Crystal record: Hf2AgNi (Amm2)

This crystal was built from Hf2PtNi (Amm2) by replacing Pt by Ag.

Method
The geometry is from r2SCAN (our DFT code, 500 eV cutoff) under symmetry constraints. Values from PBEsol (our DFT code) follow a separate relaxation.

Computing times, on virtual CPUs of a shared AMD EPYC server
Method | k-points | One run
r2SCAN (our DFT code) | 9×12×12 | 2.2 min on 1 CPU
PBEsol (our DFT code) | 9×12×12 | 77 s on 1 CPU
MS0 (VASP) | 9×12×12 | not given
r2SCAN+rVV10 (our DFT code) | 9×12×12 | 88 s on 1 CPU
HSE06 (our DFT code) | 7×10×10 | 55 s on 8 CPUs
HSE12s (our DFT code) | 7×10×10 | 62 s on 8 CPUs
PBEsol+DMFT (w2dynamics) | 12×8×12 | not given
One run is the wall time to compute the 4-atom cell from scratch, at fixed geometry with those k-points, plus any analysis of its bands, orbitals and charges, which differs between methods. DMFT's k-points and times are for primitive cells, which can have fewer atoms, and one run covers its bands and all the iterations of its loop.

A machine-learned potential finds that this structure, once disturbed, distorts and gains at least 13 meV per atom. The properties listed below are for a state with no moment on Ni. The plasma energy is the unscreened one, from the bands' slopes on the Fermi surface, which was sampled on a fine grid of its own, and not on the k-mesh. It is not the plasmon's energy, which is shifted by transitions between bands. Among metals that have been measured, Drude fits to optical data mostly come within 10% of such values for simple and noble metals. They are up to about 40% lower for transition metals and their compounds, and lower still for strongly correlated ones. The mean over directions is a root mean square. Spin-orbit coupling can matter with Hf: in tests on metals with 5d elements, it lowered the plasma energy by 5% typically and 17% at most. The product ρλ of resistivity and mean free path follows from the Fermi surface alone, which was sampled on a fine grid of its own, and not on the k-mesh. It assumes one mean free path λ for all electrons, and gives neither ρ nor λ by itself. The smaller it is, the less resistivity a thin film's or wire's surfaces add. As a guide to real films it is rough: among metals that have been measured, fits to resistivity against thickness match it for some, and are larger for most, at times tenfold. The mean over directions is a harmonic one. Spin-orbit coupling can matter with Hf: in tests on W and Pt, it raised ρλ by 10 to 25%.

Properties
Property | Method and value
Formation energy (eV/atom) | r2SCAN gives −0.091, PBEsol gives −0.136
Volume per atom (Å³) | r2SCAN gives 17.95, PBEsol gives 17.53
Drude plasma energy (mean over directions), in eV | r2SCAN gives 3.39, PBEsol gives 3.45
Resistivity times mean free path, ρλ (mean over directions), in 10⁻¹⁶ Ω m² | r2SCAN gives 12.4, PBEsol gives 11.6

It has no band gap in r2SCAN, and the states at the Fermi level are mainly Hf d. It has none in HSE06 or HSE12s either. Dynamical mean-field theory (PBEsol+DMFT in w2dynamics; U = 8.5 eV and J = 0.93 eV on Ni d) describes the paramagnet at 600 K. Such results depend on U and J. The paramagnet is a Fermi liquid. It has a mass enhancement of 1.1 and no large unscreened d moment.

Stability
At 0 K, PBEsol finds no imaginary vibration at the zone centre, though the machine-learned potential SevenNet-0 finds it unstable, with imaginary vibration in a supercell of 64 atoms (down to 46i cm⁻¹).

Structure
Orthorhombic, Amm2 (No. 38), with a = 4.253 Å, b = 3.264 Å, c = 10.345 Å
Ni 2a (0, 0, 0.7339)
Hf 2a (0, 0, 0.9864), 2b (1/2, 0, 0.2919)
Ag 2b (1/2, 0, 0.5696)